Relaxed structures: HfTe2

In HfTe2, one Hf atom in 9 was replaced by Ag or Pb. All runs used one cell of 27 atoms, in which the atoms and the lattice relaxed.

Ag substituting for Hf in HfTe2 (P-3m1), 1 in 9, relaxed in r2SCAN+D3(BJ) (our DFT code):
{"group": "R-3m", "cell": {"a": 11.922, "c": 19.877}, "sites": [["Ag", "3a", 0, 0, 0], ["Hf", "6c", 0, 0, 0.3336], ["Hf", "18f", 0, 0.3317, 0], ["Te", "18h", 0.1055, 0.5527, 0.5782], ["Te", "18h", 0.1105, 0.2211, 0.2464], ["Te", "18h", 0.1107, 0.5553, 0.2456]]}

Ag substituting for Hf in HfTe2 (P-3m1), 1 in 9, relaxed in rVV10 (our DFT code):
{"group": "R-3m", "cell": {"a": 12.073, "c": 19.95}, "sites": [["Ag", "3a", 0, 0, 0], ["Hf", "6c", 0, 0, 0.3336], ["Hf", "18f", 0, 0.3316, 0], ["Te", "18h", 0.1045, 0.5522, 0.5767], ["Te", "18h", 0.1105, 0.2211, 0.2453], ["Te", "18h", 0.1106, 0.5553, 0.2445]]}

Ag substituting for Hf in HfTe2 (P-3m1), 1 in 9, relaxed in BEEF-vdW (VASP):
{"group": "R-3m", "cell": {"a": 11.992, "c": 20.699}, "sites": [["Ag", "3a", 0, 0, 0], ["Hf", "6c", 0, 0, 0.3335], ["Hf", "18f", 0, 0.3317, 0], ["Te", "18h", 0.1032, 0.5516, 0.5801], ["Te", "18h", 0.1105, 0.2209, 0.2482], ["Te", "18h", 0.111, 0.5555, 0.2477]]}

Ag substituting for Hf in HfTe2 (P-3m1), 1 in 9, relaxed in HSE06+D3(BJ) (our DFT code):
{"group": "R-3m", "cell": {"a": 11.651, "c": 19.061}, "sites": [["Ag", "3a", 0, 0, 0], ["Hf", "6c", 0, 0, 0.334], ["Hf", "18f", 0, 0.3305, 0], ["Te", "18h", 0.1051, 0.5526, 0.5717], ["Te", "18h", 0.1099, 0.5549, 0.2407], ["Te", "18h", 0.1107, 0.2215, 0.2423]]}

Pb substituting for Hf in HfTe2 (P-3m1), 1 in 9, relaxed in r2SCAN+D3(BJ) (our DFT code):
{"group": "R-3m", "cell": {"a": 12.069, "c": 20.057}, "sites": [["Hf", "6c", 0, 0, 0.334], ["Hf", "18f", 0, 0.335, 0], ["Pb", "3a", 0, 0, 0], ["Te", "18h", 0.0918, 0.5459, 0.5784], ["Te", "18h", 0.11, 0.22, 0.2472], ["Te", "18h", 0.111, 0.2219, 0.5801]]}

Pb substituting for Hf in HfTe2 (P-3m1), 1 in 9, relaxed in rVV10 (our DFT code):
{"group": "R-3m", "cell": {"a": 12.229, "c": 20.063}, "sites": [["Hf", "6c", 0, 0, 0.3338], ["Hf", "18f", 0, 0.3345, 0], ["Pb", "3a", 0, 0, 0], ["Te", "18h", 0.0905, 0.5452, 0.5766], ["Te", "18h", 0.11, 0.22, 0.2461], ["Te", "18h", 0.111, 0.222, 0.5788]]}

Pb substituting for Hf in HfTe2 (P-3m1), 1 in 9, relaxed in BEEF-vdW (VASP):
{"group": "R-3m", "cell": {"a": 12.145, "c": 21.078}, "sites": [["Hf", "6c", 0, 0, 0.3341], ["Hf", "18f", 0, 0.3345, 0], ["Pb", "3a", 0, 0, 0], ["Te", "18h", 0.0884, 0.5442, 0.5808], ["Te", "18h", 0.1099, 0.2197, 0.2501], ["Te", "18h", 0.1109, 0.2218, 0.5829]]}

Pb substituting for Hf in HfTe2 (P-3m1), 1 in 9, relaxed in r2SCAN+rVV10 (our DFT code):
{"group": "R-3m", "cell": {"a": 12.06, "c": 20.089}, "sites": [["Hf", "6c", 0, 0, 0.334], ["Hf", "18f", 0, 0.3352, 0], ["Pb", "3a", 0, 0, 0], ["Te", "18h", 0.092, 0.546, 0.5784], ["Te", "18h", 0.11, 0.2199, 0.2471], ["Te", "18h", 0.111, 0.222, 0.5801]]}

Pb substituting for Hf in HfTe2 (P-3m1), 1 in 9, relaxed in HSE06+D3(BJ) (our DFT code):
{"group": "R-3m", "cell": {"a": 11.811, "c": 19.11}, "sites": [["Hf", "6c", 0, 0, 0.3339], ["Hf", "18f", 0, 0.336, 0], ["Pb", "3a", 0, 0, 0], ["Te", "18h", 0.0935, 0.5468, 0.5729], ["Te", "18h", 0.11, 0.2201, 0.2418], ["Te", "18h", 0.111, 0.5555, 0.2418]]}
